Relaxed structures: AgCu2Al

Hydrostatic pressure was applied to AgCu2Al. The atoms and the lattice relaxed at each pressure.

AgCu2Al (R3m), unstable to distortion according to a learned potential, relaxed in r2SCAN (VASP):
{"group": "R3m", "cell": {"a": 4.25, "c": 20.941}, "sites": [["Ag", "3a", 0, 0, 0.2464], ["Ag", "3a", 0, 0, 0.378], ["Al", "3a", 0, 0, 0.5029], ["Al", "3a", 0, 0, 0.996], ["Cu", "3a", 0, 0, 0.1208], ["Cu", "3a", 0, 0, 0.6301], ["Cu", "3a", 0, 0, 0.7548], ["Cu", "3a", 0, 0, 0.871]]}

AgCu2Al (R3m), unstable to distortion according to a learned potential, relaxed in PBEsol (VASP):
{"group": "R3m", "cell": {"a": 4.232, "c": 20.846}, "sites": [["Ag", "3a", 0, 0, 0.622], ["Ag", "3a", 0, 0, 0.7536], ["Al", "3a", 0, 0, 0.0041], ["Al", "3a", 0, 0, 0.4969], ["Cu", "3a", 0, 0, 0.129], ["Cu", "3a", 0, 0, 0.2454], ["Cu", "3a", 0, 0, 0.3699], ["Cu", "3a", 0, 0, 0.8793]]}

AgCu2Al (R3m), at 1.5 GPa, relaxed in r2SCAN (VASP):
{"group": "R3m", "cell": {"a": 4.235, "c": 20.862}, "sites": [["Ag", "3a", 0, 0, 0.2464], ["Ag", "3a", 0, 0, 0.378], ["Al", "3a", 0, 0, 0.503], ["Al", "3a", 0, 0, 0.996], ["Cu", "3a", 0, 0, 0.1208], ["Cu", "3a", 0, 0, 0.63], ["Cu", "3a", 0, 0, 0.7548], ["Cu", "3a", 0, 0, 0.871]]}

AgCu2Al (R3m), at 1.5 GPa, relaxed in PBEsol (VASP):
{"group": "R3m", "cell": {"a": 4.218, "c": 20.771}, "sites": [["Ag", "3a", 0, 0, 0.622], ["Ag", "3a", 0, 0, 0.7535], ["Al", "3a", 0, 0, 0.0041], ["Al", "3a", 0, 0, 0.4969], ["Cu", "3a", 0, 0, 0.1289], ["Cu", "3a", 0, 0, 0.2454], ["Cu", "3a", 0, 0, 0.3699], ["Cu", "3a", 0, 0, 0.8793]]}

AgCu2Al (R3m), at 3 GPa, relaxed in r2SCAN (VASP):
{"group": "R3m", "cell": {"a": 4.221, "c": 20.788}, "sites": [["Ag", "3a", 0, 0, 0.622], ["Ag", "3a", 0, 0, 0.7536], ["Al", "3a", 0, 0, 0.004], ["Al", "3a", 0, 0, 0.497], ["Cu", "3a", 0, 0, 0.1289], ["Cu", "3a", 0, 0, 0.2452], ["Cu", "3a", 0, 0, 0.37], ["Cu", "3a", 0, 0, 0.8792]]}

AgCu2Al (R3m), at 3 GPa, relaxed in PBEsol (VASP):
{"group": "R3m", "cell": {"a": 4.203, "c": 20.697}, "sites": [["Ag", "3a", 0, 0, 0.2465], ["Ag", "3a", 0, 0, 0.378], ["Al", "3a", 0, 0, 0.5031], ["Al", "3a", 0, 0, 0.9959], ["Cu", "3a", 0, 0, 0.1207], ["Cu", "3a", 0, 0, 0.6301], ["Cu", "3a", 0, 0, 0.7545], ["Cu", "3a", 0, 0, 0.8711]]}

AgCu2Al (R3m), at 4.5 GPa, relaxed in r2SCAN (VASP):
{"group": "R3m", "cell": {"a": 4.207, "c": 20.717}, "sites": [["Ag", "3a", 0, 0, 0.622], ["Ag", "3a", 0, 0, 0.7536], ["Al", "3a", 0, 0, 0.004], ["Al", "3a", 0, 0, 0.497], ["Cu", "3a", 0, 0, 0.1289], ["Cu", "3a", 0, 0, 0.2452], ["Cu", "3a", 0, 0, 0.37], ["Cu", "3a", 0, 0, 0.8792]]}

AgCu2Al (R3m), at 4.5 GPa, relaxed in PBEsol (VASP):
{"group": "R3m", "cell": {"a": 4.19, "c": 20.629}, "sites": [["Ag", "3a", 0, 0, 0.2465], ["Ag", "3a", 0, 0, 0.3781], ["Al", "3a", 0, 0, 0.5032], ["Al", "3a", 0, 0, 0.9959], ["Cu", "3a", 0, 0, 0.1207], ["Cu", "3a", 0, 0, 0.6301], ["Cu", "3a", 0, 0, 0.7545], ["Cu", "3a", 0, 0, 0.8711]]}

AgCu2Al (R3m), at 6 GPa, relaxed in r2SCAN (VASP):
{"group": "R3m", "cell": {"a": 4.194, "c": 20.65}, "sites": [["Ag", "3a", 0, 0, 0.622], ["Ag", "3a", 0, 0, 0.7536], ["Al", "3a", 0, 0, 0.0041], ["Al", "3a", 0, 0, 0.497], ["Cu", "3a", 0, 0, 0.1289], ["Cu", "3a", 0, 0, 0.2453], ["Cu", "3a", 0, 0, 0.37], ["Cu", "3a", 0, 0, 0.8792]]}

AgCu2Al (R3m), at 6 GPa, relaxed in PBEsol (VASP):
{"group": "R3m", "cell": {"a": 4.177, "c": 20.564}, "sites": [["Ag", "3a", 0, 0, 0.2465], ["Ag", "3a", 0, 0, 0.3781], ["Al", "3a", 0, 0, 0.5032], ["Al", "3a", 0, 0, 0.9959], ["Cu", "3a", 0, 0, 0.1207], ["Cu", "3a", 0, 0, 0.6301], ["Cu", "3a", 0, 0, 0.7545], ["Cu", "3a", 0, 0, 0.8711]]}
